Relaxed structures: MgScNiCu

One point defect at a time was put into MgScNiCu: Ni-on-Mg antisite; Cu vacancy; Mg-on-Cu antisite. The perfect cell has 32 atoms. Its lattice was held, and the atoms relaxed.

A neutral Ni-on-Mg antisite in MgScNiCu (F-43m), 32-atom cell, relaxed in r2SCAN:
{"group": "F-43m", "cell": {"a": 12.515}, "sites": [["Cu", "16e", 0.1262, 0.1262, 0.3738], ["Cu", "16e", 0.1293, 0.1293, 0.8707], ["Mg", "4c", 0.25, 0.25, 0.25], ["Mg", "24f", 0, 0, 0.2506], ["Ni", "4d", 0.25, 0.25, 0.75], ["Ni", "16e", 0.1255, 0.1255, 0.1255], ["Ni", "16e", 0.1312, 0.1312, 0.6312], ["Sc", "4a", 0, 0, 0], ["Sc", "4b", 0, 0, 0.5], ["Sc", "24g", 0.0033, 0.25, 0.75]]}

A neutral Ni-on-Mg antisite in MgScNiCu (F-43m), 32-atom cell, relaxed in PBEsol:
{"group": "F-43m", "cell": {"a": 12.442}, "sites": [["Cu", "16e", 0.126, 0.126, 0.374], ["Cu", "16e", 0.1297, 0.1297, 0.8703], ["Mg", "4c", 0.25, 0.25, 0.25], ["Mg", "24f", 0, 0, 0.2504], ["Ni", "4d", 0.25, 0.25, 0.75], ["Ni", "16e", 0.1254, 0.1254, 0.1254], ["Ni", "16e", 0.1314, 0.1314, 0.6314], ["Sc", "4a", 0, 0, 0], ["Sc", "4b", 0, 0, 0.5], ["Sc", "24g", 0.0029, 0.25, 0.75]]}

A neutral Cu vacancy in MgScNiCu (F-43m), 32-atom cell, relaxed in r2SCAN:
{"group": "F-43m", "cell": {"a": 12.515}, "sites": [["Cu", "4b", 0, 0, 0.5], ["Cu", "24g", 0.0025, 0.25, 0.25], ["Mg", "16e", 0.1264, 0.1264, 0.8736], ["Mg", "16e", 0.1269, 0.1269, 0.3731], ["Ni", "4c", 0.25, 0.25, 0.25], ["Ni", "4d", 0.25, 0.25, 0.75], ["Ni", "24f", 0, 0, 0.2546], ["Sc", "16e", 0.1199, 0.1199, 0.1199], ["Sc", "16e", 0.1256, 0.1256, 0.6256]]}

A neutral Cu vacancy in MgScNiCu (F-43m), 32-atom cell, relaxed in PBEsol:
{"group": "F-43m", "cell": {"a": 12.442}, "sites": [["Cu", "4b", 0, 0, 0.5], ["Cu", "24g", 0.0022, 0.25, 0.25], ["Mg", "16e", 0.1257, 0.1257, 0.8743], ["Mg", "16e", 0.1267, 0.1267, 0.3733], ["Ni", "4c", 0.25, 0.25, 0.25], ["Ni", "4d", 0.25, 0.25, 0.75], ["Ni", "24f", 0, 0, 0.2547], ["Sc", "16e", 0.1203, 0.1203, 0.1203], ["Sc", "16e", 0.1257, 0.1257, 0.6257]]}

A neutral Mg-on-Cu antisite in MgScNiCu (F-43m), 32-atom cell, relaxed in r2SCAN:
{"group": "F-43m", "cell": {"a": 12.515}, "sites": [["Cu", "4b", 0, 0, 0.5], ["Cu", "24g", 0.0013, 0.25, 0.75], ["Mg", "4a", 0, 0, 0], ["Mg", "16e", 0.1237, 0.1237, 0.3763], ["Mg", "16e", 0.1286, 0.1286, 0.8714], ["Ni", "4c", 0.25, 0.25, 0.25], ["Ni", "4d", 0.25, 0.25, 0.75], ["Ni", "24f", 0, 0, 0.2469], ["Sc", "16e", 0.1242, 0.1242, 0.6242], ["Sc", "16e", 0.1302, 0.1302, 0.1302]]}

A neutral Mg-on-Cu antisite in MgScNiCu (F-43m), 32-atom cell, relaxed in PBEsol:
{"group": "F-43m", "cell": {"a": 12.442}, "sites": [["Cu", "4b", 0, 0, 0.5], ["Cu", "24g", 0.0011, 0.25, 0.75], ["Mg", "4a", 0, 0, 0], ["Mg", "16e", 0.1237, 0.1237, 0.3763], ["Mg", "16e", 0.1287, 0.1287, 0.8713], ["Ni", "4c", 0.25, 0.25, 0.25], ["Ni", "4d", 0.25, 0.25, 0.75], ["Ni", "24f", 0, 0, 0.2468], ["Sc", "16e", 0.1242, 0.1242, 0.6242], ["Sc", "16e", 0.1301, 0.1301, 0.1301]]}
